Relaxed structures: Pb2ZrNbO6

A uniaxial stress strained Pb2ZrNbO6 along [100]. Positive strain is tensile. Indices refer to the conventional cell of the ordered crystal (P4/mmm). On the cubic axes of the simpler crystal in which Nb and Zr aren't told apart, [100] is of the type <110>. The atoms and the rest of the lattice relaxed, so that the only stress is the imposed one.

Pb2ZrNbO6 (P4/mmm), -2.4% uniaxial strain along [100], relaxed in PBEsol (VASP):
{"group": "Pmmm", "cell": {"a": 4.1, "b": 5.647, "c": 5.893}, "sites": [["Nb", "1h", 0.5, 0.5, 0.5], ["O", "1a", 0, 0, 0], ["O", "1g", 0, 0.5, 0.5], ["O", "4v", 0.5, 0.2551, 0.2569], ["Pb", "1c", 0, 0, 0.5], ["Pb", "1e", 0, 0.5, 0], ["Zr", "1b", 0.5, 0, 0]]}

Pb2ZrNbO6 (P4/mmm), -1.2% uniaxial strain along [100], relaxed in PBEsol (VASP):
{"group": "Pmmm", "cell": {"a": 4.096, "b": 5.716, "c": 5.842}, "sites": [["Nb", "1h", 0.5, 0.5, 0.5], ["O", "1a", 0, 0, 0], ["O", "1g", 0, 0.5, 0.5], ["O", "4v", 0.5, 0.2555, 0.2565], ["Pb", "1c", 0, 0, 0.5], ["Pb", "1e", 0, 0.5, 0], ["Zr", "1b", 0.5, 0, 0]]}

Pb2ZrNbO6 (P4/mmm), +1.2% uniaxial strain along [100], relaxed in PBEsol (VASP):
{"group": "Pmmm", "cell": {"a": 4.09, "b": 5.73, "c": 5.855}, "sites": [["Nb", "1h", 0.5, 0.5, 0.5], ["O", "1a", 0, 0, 0], ["O", "1g", 0, 0.5, 0.5], ["O", "4v", 0.5, 0.2556, 0.2565], ["Pb", "1c", 0, 0, 0.5], ["Pb", "1e", 0, 0.5, 0], ["Zr", "1b", 0.5, 0, 0]]}

Pb2ZrNbO6 (P4/mmm), +2.4% uniaxial strain along [100], relaxed in PBEsol (VASP):
{"group": "Pmmm", "cell": {"a": 4.084, "b": 5.685, "c": 5.924}, "sites": [["Nb", "1h", 0.5, 0.5, 0.5], ["O", "1a", 0, 0, 0], ["O", "1g", 0, 0.5, 0.5], ["O", "4v", 0.5, 0.2552, 0.2571], ["Pb", "1c", 0, 0, 0.5], ["Pb", "1e", 0, 0.5, 0], ["Zr", "1b", 0.5, 0, 0]]}

Pb2ZrNbO6 (P4/mmm), +2.4% uniaxial strain along [100], other dimensions held, relaxed in PBEsol (VASP):
{"group": "Pmmm", "cell": {"a": 4.094, "b": 5.786, "c": 5.924}, "sites": [["Nb", "1h", 0.5, 0.5, 0.5], ["O", "1a", 0, 0, 0], ["O", "1g", 0, 0.5, 0.5], ["O", "4v", 0.5, 0.2558, 0.2569], ["Pb", "1c", 0, 0, 0.5], ["Pb", "1e", 0, 0.5, 0], ["Zr", "1b", 0.5, 0, 0]]}
